Computed properties of Pb2SSe (Fd-3m)

Pb2SSe was derived from Ge2SSe (R-3m; itself made from GeSe by substitution) by replacing Ge by Pb, then rearranging the S and Se atoms into a pattern of space group Fd-3m.

How was it computed?
The geometry is from PBEsol (VASP, 450 eV cutoff) under symmetry constraints. Single-point runs followed with the hybrid HSE06@PBE (GPAW).

Computing times, on virtual CPUs of a shared server
Method | k-points | One run
PBEsol (VASP) | 4×4×4 | not given
MS2 (VASP) | 4×4×4 | not given
HSE06@PBE (GPAW) | 2×2×2 | 2.9 min on 4 CPUs
One run is the wall time to compute the 16-atom cell from scratch, at fixed geometry with those k-points, plus any analysis of its bands, orbitals and charges, which differs between methods.

Spin-orbit coupling is left out of the properties listed below, though the crystal holds Pb. The formation energy's elemental references include the S8 molecule.

Where are the atoms?
The crystal is cubic (Fd-3m). Its primitive cell in extended XYZ format, in Å:
16
Lattice="-4.2435 2.4509 -6.9321 4.2458 2.4504 -6.9308 0.0008 -4.9013 -6.9315" pbc="T T T"
S 2.123 1.225 -3.465
S 0 -2.451 -3.466
S 0.002 0 -10.397
S 2.123 -1.225 -6.931
Se -2.122 1.225 -3.466
Se 0 0 0
Se -2.121 -1.225 -6.932
Se 0.001 2.451 -6.931
Pb -0.053 0.032 -15.619
Pb -2.121 1.225 -8.733
Pb 2.124 1.161 -8.687
Pb 0.057 -2.419 -8.687
Pb 2.124 -1.225 -12.062
Pb 0.056 -0.032 -5.176
Pb -0.054 2.419 -12.107
Pb -2.121 -1.161 -12.108

What is known of its stability?
At 0 K, the machine-learned potential PET-MAD-S 1.6 finds no imaginary vibration at the zone centre.

What does the calculation predict?
Property | PBEsol | HSE06@PBE
Band gap (eV) | 0.17 | 0.60
Formation energy (eV/atom) | −0.544 | n/a
Volume per atom (Å³) | 27.04 | n/a

The PBEsol gap is so narrow that the bands may be crossed or inverted. The machine-learned potential PET-MAD-S 1.6 disagrees on the formation energy, giving −0.693 eV/atom.

What has been measured?
The measured band gap is 0.325 eV at 300 K (quoted by Dudarev, 2023; on samples of about this composition whose sites are disordered), while HSE06@PBE gives 0.60 eV.